Relaxed structures: Mo6SnSe8

One point defect at a time was put into Mo6SnSe8: Se vacancy (3-fold site); Mo vacancy; Mo interstitial. The perfect cell has 30 atoms. Its lattice was held, and the atoms relaxed.

A neutral Se vacancy (3-fold site) in Mo6SnSe8 (R-3), 30-atom cell, relaxed in r2SCAN:
{"group": "R3", "cell": {"a": 9.627, "c": 23.885}, "sites": [["Mo", "9b", 0.0103, 0.1647, 0.7965], ["Mo", "9b", 0.0149, 0.1668, 0.2964], ["Mo", "9b", 0.1657, 0.1508, 0.7041], ["Mo", "9b", 0.1661, 0.1501, 0.2051], ["Se", "3a", 0, 0, 0.3798], ["Se", "3a", 0, 0, 0.6205], ["Se", "3a", 0, 0, 0.8806], ["Se", "9b", 0.0026, 0.3719, 0.3748], ["Se", "9b", 0.0041, 0.376, 0.8726], ["Se", "9b", 0.0298, 0.6902, 0.4593], ["Se", "9b", 0.0395, 0.7044, 0.959], ["Sn", "3a", 0, 0, 0.5001], ["Sn", "3a", 0, 0, 0.996]]}

A neutral Se vacancy (3-fold site) in Mo6SnSe8 (R-3), 30-atom cell, relaxed in PBEsol:
{"group": "R3", "cell": {"a": 9.432, "c": 23.703}, "sites": [["Mo", "9b", 0.0177, 0.8467, 0.2969], ["Mo", "9b", 0.0181, 0.8505, 0.7964], ["Mo", "9b", 0.1691, 0.0126, 0.2026], ["Mo", "9b", 0.1719, 0.0173, 0.7029], ["Se", "3a", 0, 0, 0.1188], ["Se", "3a", 0, 0, 0.3799], ["Se", "3a", 0, 0, 0.6202], ["Se", "9b", 0.0007, 0.3748, 0.1266], ["Se", "9b", 0.0014, 0.6385, 0.875], ["Se", "9b", 0.0025, 0.3729, 0.6246], ["Se", "9b", 0.0393, 0.7038, 0.7087], ["Sn", "3a", 0, 0, 0.5], ["Sn", "3a", 0, 0, 0.9997]]}

A neutral Mo vacancy in Mo6SnSe8 (R-3), 30-atom cell, relaxed in r2SCAN:
29
Lattice="-9.6266 0 0 4.8133 8.3369 0 4.8133 2.779 -7.9616" pbc="T T T"
Sn -0.17 10.555 -7.759
Mo 3.992 7.048 -7.121
Mo 6.411 8.249 -7.083
Mo 4.188 9.706 -7.066
Se 1.775 2.511 -6.963
Se -3.51 5.645 -7.038
Se 1.847 8.59 -6.984
Se 0.034 5.574 -6.859
Se 3.132 5.892 -5.067
Se -4.861 2.935 -5.001
Se -1.231 2.745 -4.93
Mo 5.498 7.015 -4.899
Se -1.767 8.117 -4.944
Mo 3.293 8.425 -4.825
Mo 5.718 9.65 -4.841
Sn -0.501 5.557 -3.897
Mo -5.675 1.564 -3.096
Mo -3.291 2.69 -3.121
Se -3.138 5.256 -3.058
Se 1.25 8.395 -3.05
Se 1.874 3.009 -2.971
Se 4.809 8.406 -2.859
Se 0.089 5.564 -1.121
Se -1.794 2.534 -1.012
Se 3.567 5.478 -1.04
Se -1.688 8.643 -0.969
Mo -4.119 1.418 -0.919
Mo -6.324 2.885 -0.884
Mo -3.93 4.037 -0.912

A neutral Mo vacancy in Mo6SnSe8 (R-3), 30-atom cell, relaxed in PBEsol:
29
Lattice="-9.4323 0 0 4.7162 8.1686 0 4.7162 2.7229 -7.9008" pbc="T T T"
Sn -0.121 10.529 -7.733
Mo 3.86 6.884 -7.073
Mo 6.321 8.057 -7.07
Se -3.456 5.482 -6.97
Mo 4.089 9.54 -7.031
Se 1.761 2.459 -6.897
Se 1.77 8.43 -6.902
Se 0.023 5.447 -6.799
Se -4.792 2.94 -4.951
Se 3.028 5.733 -5.013
Se -1.215 2.706 -4.909
Se -1.701 7.936 -4.936
Mo 5.396 6.836 -4.849
Mo 3.186 8.266 -4.765
Mo 5.635 9.468 -4.781
Sn -0.298 5.447 -3.887
Mo -5.602 1.522 -3.105
Mo -3.204 2.616 -3.112
Se 1.78 3.012 -2.951
Se -3.033 5.146 -3.021
Se 1.192 8.166 -2.994
Se 4.715 8.212 -2.826
Se 0.074 5.438 -1.112
Se 3.514 5.401 -1.074
Se -1.728 2.397 -1.002
Se -1.716 8.455 -0.984
Mo -4.053 1.334 -0.878
Mo -6.247 2.863 -0.863
Mo -3.813 3.973 -0.886

A neutral Mo interstitial in Mo6SnSe8 (R-3), 30-atom cell, relaxed in r2SCAN:
31
Lattice="-9.6266 0 0 4.8133 8.3369 0 4.8133 2.779 -7.9616" pbc="T T T"
Mo 3.906 7.05 -7.052
Mo 6.332 8.21 -7.076
Mo 4.132 9.694 -7.091
Se 6.029 5.591 -6.993
Se 1.801 8.621 -7.005
Se 6.545 10.777 -7.012
Se -0.049 5.537 -6.9
Se -4.829 2.86 -5.073
Se -1.273 2.775 -4.967
Se 3.031 5.878 -4.928
Mo 5.477 6.984 -4.851
Se -1.792 8.085 -4.928
Mo 3.274 8.439 -4.874
Mo 5.646 9.615 -4.881
Sn 0.327 5.193 -4.272
Mo -5.723 1.525 -3.154
Mo -3.307 2.691 -3.074
Se 1.807 3.113 -3.063
Mo -5.48 4.229 -3.059
Se -3.008 5.286 -2.962
Se 1.34 8.376 -2.987
Se 4.808 8.384 -2.865
Mo -0.883 7.233 -2.636
Se 0.016 5.408 -1.128
Se -6.734 0.375 -0.888
Mo -4.231 1.294 -0.886
Se -1.887 2.43 -0.908
Mo -6.391 2.957 -0.916
Mo -3.968 4.043 -0.876
Se 3.58 5.563 -0.928
Sn -0.317 0.047 -0.003

A neutral Mo interstitial in Mo6SnSe8 (R-3), 30-atom cell, relaxed in PBEsol:
31
Lattice="-9.4323 0 0 4.7162 8.1686 0 4.7162 2.7229 -7.9008" pbc="T T T"
Sn 9.266 10.878 -7.888
Mo 4.051 9.542 -7.09
Mo 3.792 6.875 -7.018
Mo 6.245 8.02 -7.039
Se 1.737 8.485 -6.959
Se 6.456 10.558 -6.954
Se -3.542 5.436 -6.907
Se -0.043 5.429 -6.848
Se -1.252 2.746 -4.971
Se -4.737 2.813 -5.039
Se 2.941 5.759 -4.907
Se -1.742 7.909 -4.904
Mo 5.364 6.813 -4.788
Mo 3.164 8.297 -4.829
Mo 5.559 9.456 -4.842
Sn 0.269 5.119 -4.223
Mo -5.637 1.489 -3.134
Mo -3.205 2.616 -3.073
Mo -5.378 4.189 -3.059
Se 1.748 3.079 -3.02
Se -2.914 5.185 -2.93
Se 1.32 8.17 -2.948
Se 4.703 8.243 -2.847
Mo -0.915 7.056 -2.585
Se 0.033 5.26 -1.119
Se -6.655 0.387 -0.862
Mo -4.145 1.222 -0.858
Se -1.831 2.34 -0.912
Mo -6.295 2.918 -0.885
Mo -3.856 3.977 -0.861
Se 3.514 5.493 -0.939
